LiZn2AlO4 (I-42m)

The starting structure is a calculated one from the Alexandria database (agm004872228).

r2SCAN: meta-GGA DFT (VASP), gave the structure
G0W0@HSE06: many-body GW (VASP), at the r2SCAN geometry

Computing times, on virtual CPUs of a shared AMD EPYC server
Method | k-points | One run
r2SCAN (VASP) | 8×8×8 | 4 min on 2 CPUs
r2SCAN+rVV10 (VASP) | 8×8×8 | 21 min on 1 CPU
TM (VASP) | 8×8×8 | 8.8 min on 1 CPU
HSE06 (VASP) | 5×5×5 | 14 min on 16 CPUs
G0W0@HSE06 (VASP) | 3×3×3 | 13 min on 16 CPUs
evGW0@PBEsol (VASP) | 3×3×3 | 4.3 min on 16 CPUs
G0W0+BSE (VASP) | 7×7×7 | 53 min on 16 CPUs
One run is the wall time to compute the 8-atom cell from scratch, at fixed geometry with those k-points, plus any analysis of its bands, orbitals and charges, which differs between methods. The time of a method with +BSE in its name includes its semilocal bands and screening, but not the run whose gap it borrows.

The G0W0@HSE06 gap is rough, as its basis and k-mesh aren't fully converged. For the thermal conductivity, force constants were fitted to randomly displaced supercells, with k-meshes of their own, for the phonons' Boltzmann equation with three-phonon, four-phonon and isotope scattering. The crystal is perfect, ordered and at its 0 K volume, and conduction and scattering by electrons are left out. With r2SCAN or PBEsol, half of about 90 measured crystals came within a fifth and nine in ten within a factor of 2, not counting the softest and most anharmonic, for which no value is given. Where no program gave Born charges under r2SCAN, PBEsol's were used, which in eleven tests changed a value by up to 4%. A learned potential lacks long-range dipole forces, and is typically 10 to 25% from DFT.

data_LiZn2AlO4
_symmetry_space_group_name_H-M 'I-42m'
_symmetry_Int_Tables_number 121
_cell_length_a 4.484
_cell_length_b 4.484
_cell_length_c 8.699
_cell_angle_alpha 90
_cell_angle_beta 90
_cell_angle_gamma 90
loop_
_atom_site_label
_atom_site_fract_x
_atom_site_fract_y
_atom_site_fract_z
Li1 0 0 0
O1 0.2709 0.2709 0.1165
Al1 0 0 0.5
Zn1 0 0.5 0.25

At 0 K, PBEsol in the program VASP finds no imaginary vibration at the zone centre.

Property | Method and value
Band gap (eV) | r2SCAN gives 3.09, G0W0@HSE06 gives 5.35
Formation energy (eV/atom) | r2SCAN gives −2.325
Volume per atom (Å³) | r2SCAN gives 10.93
Mean lattice thermal conductivity at 300 K (W/(m K)) | r2SCAN gives 23.8

In r2SCAN the gap is direct; the valence edge is mainly O p; the conduction edge is mainly Zn s and O s. The self-consistent evGW0@PBEsol in the program VASP gives a band gap of 4.99 eV. Excitons were added by the Bethe-Salpeter equation (G0W0+BSE, in VASP), on r2SCAN bands moved rigidly to the gap of G0W0@HSE06. The equation's k-mesh and limited bands can put its refractive index 5% off, or 10% near the absorption edge. Too narrow a borrowed gap puts the excitons too low by as much, and an index too high. In G0W0+BSE, the mean refractive index at 589 nm is 1.78.